Relaxed structures: Sr2Si

The amount of P in Sr2Si was varied, by putting it in place of one Si atom in cells of 24 and 12 atoms. In each cell the atoms and the lattice relaxed.

P substituting for Si in Sr2Si (Pnma), 12.5% P, relaxed in PBEsol (GPAW):
24
Lattice="-7.9298 5.0694 0.0343 7.9298 5.0694 -0.0343 0.0404 5.0694 -9.4989" pbc="T T T"
Sr 2.777 8.893 -8.781
Sr -5.153 8.85 -8.747
Si 5.969 8.872 -8.571
Si -1.961 8.871 -8.537
Sr 0.181 6.337 -7.834
Sr 0.174 11.406 -7.846
Sr 4.133 6.337 -6.454
Sr -3.771 6.337 -6.348
Si -5.915 8.857 -5.71
Si 2.015 8.886 -5.744
Sr -1.169 3.806 -5.496
Sr -1.169 8.867 -5.496
Sr 1.33 6.337 -3.973
Sr 1.179 11.406 -4.011
Si 5.918 6.337 -3.78
Si -1.869 6.337 -3.713
Sr -4.048 8.791 -3.086
Sr 3.881 8.952 -3.12
Sr -0.17 3.827 -1.689
Sr -0.17 8.846 -1.689
Si -5.958 6.337 -0.957
P 1.957 6.337 -0.933
Sr 5.129 6.337 -0.772
Sr -2.807 6.337 -0.699

P substituting for Si in Sr2Si (Pnma), 25% P, relaxed in PBEsol (GPAW):
12
Lattice="0 -5.0392 0 -7.9575 0 0.0834 0.0993 0 -9.4722" pbc="T T T"
Sr -5.118 -1.26 -8.696
Si -1.937 -1.26 -8.523
Sr -7.748 -3.779 -7.778
Sr -3.761 -3.779 -6.295
Si -5.893 -1.26 -5.669
Sr -1.096 -1.26 -5.498
Sr -6.667 -3.779 -3.869
Si -1.887 -3.779 -3.666
Sr -3.973 -1.26 -3.108
Sr -0.18 -1.26 -1.674
P -5.999 -3.779 -0.862
Sr -2.891 -3.779 -0.696
